Relaxed structures: NaH2AlCO5

In NaH2AlCO5, one O atom in 20 (site 2 of 3) was replaced by N or P. All runs used one cell of 40 atoms, in which the atoms and the lattice relaxed.

N substituting for O (site 2 of 3) in NaH2AlCO5 (Imma), 1 in 20, spin-polarized, relaxed in PBEsol (Quantum ESPRESSO):
40
Lattice="5.1292 3.4017 2.8182 5.1203 -3.4023 -2.8012 -0.0096 6.7983 -5.6124" pbc="T T T"
Na 5.124 3.396 -8.385
O 5.761 5.084 -6.753
O 3.825 5.09 -5.65
C 5.127 1.695 -5.61
H 7.334 3.033 -5.6
H 2.868 3.756 -5.631
O 7.924 3.854 -5.599
C 5.094 5.095 -5.63
O 7.935 6.324 -5.602
H 2.914 6.44 -5.637
O 4.475 1.701 -4.48
O 5.731 5.105 -4.491
Al 7.668 5.096 -4.207
Al 2.586 8.496 -4.202
O 9.605 5.089 -3.922
Na 5.096 -0.038 -2.806
O 2.796 0.474 -2.828
O 8.936 1.709 -2.776
O 2.786 2.942 -2.828
H 7.982 3.042 -2.8
Na 5.077 3.44 -2.816
H 2.201 3.768 -2.827
O 7.401 3.87 -2.803
O 1.276 5.101 -2.809
O 7.414 6.332 -2.807
Na 5.109 6.788 -2.777
O 0.615 1.694 -1.676
Al 2.544 1.703 -1.438
Al 7.668 5.103 -1.405
O 5.729 5.111 -1.12
N 4.55 1.704 -1.034
H 7.366 0.359 0.021
O 2.351 0.477 -0.011
O 2.338 2.922 -0.008
H 7.35 3.037 0.005
H 2.907 3.76 -0.013
C 5.084 5.105 0.013
C 5.197 1.701 0.096
O 6.492 1.7 0.089
O 4.554 1.698 1.24

P substituting for O (site 2 of 3) in NaH2AlCO5 (Imma), 1 in 20, spin-polarized, relaxed in PBEsol (Quantum ESPRESSO):
40
Lattice="5.1463 3.4657 2.8721 5.1347 -3.4765 -2.837 -0.0265 6.8792 -5.6321" pbc="T T T"
O 5.791 5.048 -6.824
C 5.081 1.681 -5.655
H 2.821 3.768 -5.716
O 3.844 5.132 -5.733
C 5.112 5.149 -5.712
H 2.947 6.547 -5.707
O 6.352 1.694 -5.648
H 7.308 3.101 -5.618
O 7.908 3.908 -5.617
O 7.944 6.398 -5.63
Na 0.08 6.773 -5.542
O 5.739 5.239 -4.566
O 4.418 1.691 -4.532
Al 7.66 5.168 -4.233
O 9.587 5.125 -3.92
Na 4.969 -0.333 -3.014
Na 4.961 3.666 -3.042
O 2.76 0.498 -2.852
O 2.701 2.959 -2.876
H 2.126 3.795 -2.873
O 8.91 1.721 -2.812
H 7.893 3.099 -2.83
O 7.353 3.947 -2.824
O 7.408 6.395 -2.817
Na 5.104 6.903 -2.728
O 0.556 1.628 -1.732
Al 2.436 1.732 -1.48
Al 7.632 5.161 -1.41
P 5.088 1.639 -1.21
O 5.692 5.207 -1.123
H 2.847 3.803 -0.062
O 2.445 0.53 -0.032
O 2.346 2.927 -0.045
C 5.038 5.159 0
H 7.467 0.38 0.127
H 7.41 3.086 0.199
C 5.469 1.743 0.481
O 6.707 1.813 0.83
Al 2.622 1.75 1.421
O 4.557 1.739 1.416
